Computed properties of Sr2Cr3O5 (Cmmm)

Sr2Cr3O5 was modelled from Sr2Cu3O5 (Cmmm) by replacing Cu by Cr.

How was it computed?
Structure relaxed by r2SCAN in the program VASP. Relaxed separately: PBEsol (VASP) and the machine-learned potential PET-OMat-S.

Computing times, on virtual CPUs of a shared Intel Xeon server
Method | k-points | One run
r2SCAN (VASP) | 9×8×8 | not given
PBEsol (VASP) | 9×8×8 | not given
PET-OMat-S | n/a | under 1 s on 1 CPU
PBEsol+DMFT (w2dynamics) | 10×10×10 | 14 min on 8 CPUs
One run is the wall time to compute the 10-atom cell from scratch, at fixed geometry with those k-points, plus any analysis of its bands, orbitals and charges, which differs between methods. DMFT's k-points and times are for primitive cells, which can have fewer atoms, and one run covers its bands and all the iterations of its loop.

r2SCAN tends to overstate a metal's moments. r2SCAN often misses the gap of magnetic compounds like this one. The density of states is a broadened average over interpolated bands, and can be 20% or more from the value at the Fermi level itself. The spins were started parallel, and another order may lie lower.

Where are the atoms?
The crystal is orthorhombic (Cmmm). Its primitive cell in fractional coordinates:
a, b, c = 3.498, 4.004, 10.257 Å; α, β, γ = 78.74°, 90°, 90°
O 0.5 0 0
O 0.5 0.7977 0.4047
O 0.5 0.2023 0.5953
O 0.5 0.5994 0.8012
O 0.5 0.4006 0.1988
Cr 0.5 0.5 0
Cr 0.5 0.6984 0.6033
Cr 0.5 0.3016 0.3967
Sr 0 0.8996 0.2008
Sr 0 0.1004 0.7992

What does the calculation predict?
Property | Method and value
Formation energy (eV/atom) | r2SCAN gives −2.321, PBEsol gives −1.973
Spin moment per atom (μB) | r2SCAN gives 1.19, PBEsol gives 0.98
Volume per atom (Å³) | r2SCAN gives 14.09, PBEsol gives 13.51, PET-OMat-S gives 14.57
Bulk modulus (GPa) | PET-OMat-S gives 93
Density of states at E_F (states/eV per atom) | r2SCAN gives 0.22, PBEsol gives 0.71

It has no band gap in r2SCAN, and the states at the Fermi level are mainly Cr d. Dynamical mean-field theory (PBEsol+DMFT in w2dynamics; U = 5.7 eV and J = 0.7 eV on Cr d; a static U of 8 eV on O p) describes the paramagnet at 600 K. Such results depend on U and J, and a gap is typically 0.6 eV off. The paramagnet is an insulator, whose states are 76% Cr d just below the gap and 69% just above. It has a gap of about 2.0 eV and unscreened d moments of up to 3.8 μB.

What is known of its stability?
At 0 K, PET-OMat-S finds no imaginary vibration in a supercell of 40 atoms.